Relaxed structures: V6OsGe

In V6OsGe, every Os atom was replaced by Fe or Ru. Each began in the structure of V6OsGe, and the atoms and the lattice relaxed within its symmetry.

V6OsGe (Pm-3), relaxed in AM05 (VASP):
{"group": "Pm-3", "cell": {"a": 4.718}, "sites": [["Ge", "1a", 0, 0, 0], ["Os", "1b", 0.5, 0.5, 0.5], ["V", "6f", 0, 0.5, 0.2531]]}

V6FeGe (Pm-3), relaxed in AM05 (VASP):
{"group": "Pm-3", "cell": {"a": 4.647}, "sites": [["Fe", "1b", 0.5, 0.5, 0.5], ["Ge", "1a", 0, 0, 0], ["V", "6f", 0, 0.5, 0.2579]]}

V6RuGe (Pm-3), relaxed in AM05 (VASP):
{"group": "Pm-3", "cell": {"a": 4.708}, "sites": [["Ge", "1a", 0, 0, 0], ["Ru", "1b", 0.5, 0.5, 0.5], ["V", "6f", 0, 0.5, 0.2531]]}
